Relaxed structures: ZnCl2

In a sheet of ZnCl2, every Zn atom was replaced by Ni or Cd. Each began in the structure of ZnCl2, and the atoms and the in-plane lattice relaxed within its symmetry.

A sheet of ZnCl2, relaxed in PBEsol (GPAW):
3
Lattice="3.5213 0 0 -1.7607 3.0495 0 0 0 15.7457" pbc="T T F"
Cl 1.761 1.017 6.513
Zn 0 0 7.873
Cl 0 2.033 9.233

A sheet of NiCl2, held on the lattice of ZnCl2, spin-polarized, relaxed in PBEsol (GPAW):
3
Lattice="3.5214 0 0 -1.7607 3.0496 0 0 0 15.7457" pbc="T T F"
Cl 1.761 1.017 6.626
Ni 0 0 7.873
Cl 0 2.033 9.12
